Relaxed structures: Co2MnGa

In Co2MnGa, a fraction x of the Mn atoms was replaced by Al. Every composition used one cell of 16 atoms with 4 of these sites, and the atoms and the lattice relaxed.

Co4MnAlGa2 (P4/mmm), spin-polarized, relaxed in r2SCAN:
{"group": "P4/mmm", "cell": {"a": 4.019, "c": 5.696}, "sites": [["Al", "1a", 0, 0, 0], ["Co", "4i", 0, 0.5, 0.2481], ["Ga", "1b", 0, 0, 0.5], ["Ga", "1c", 0.5, 0.5, 0], ["Mn", "1d", 0.5, 0.5, 0.5]]}

Co4MnAlGa2 (P4/mmm), spin-polarized, relaxed in PBEsol:
{"group": "P4/mmm", "cell": {"a": 4.007, "c": 5.618}, "sites": [["Al", "1a", 0, 0, 0], ["Co", "4i", 0, 0.5, 0.2511], ["Ga", "1b", 0, 0, 0.5], ["Ga", "1c", 0.5, 0.5, 0], ["Mn", "1d", 0.5, 0.5, 0.5]]}

Co8MnAl3Ga4 (Pm-3m), spin-polarized, relaxed in PBEsol:
{"group": "Pm-3m", "cell": {"a": 5.657}, "sites": [["Al", "3d", 0, 0, 0.5], ["Co", "8g", 0.2499, 0.2499, 0.2499], ["Ga", "1a", 0, 0, 0], ["Ga", "3c", 0, 0.5, 0.5], ["Mn", "1b", 0.5, 0.5, 0.5]]}

Co2AlGa (Fm-3m), relaxed in r2SCAN:
{"group": "Fm-3m", "cell": {"a": 5.665}, "sites": [["Al", "4a", 0, 0, 0], ["Co", "8c", 0.25, 0.25, 0.25], ["Ga", "4b", 0, 0, 0.5]]}
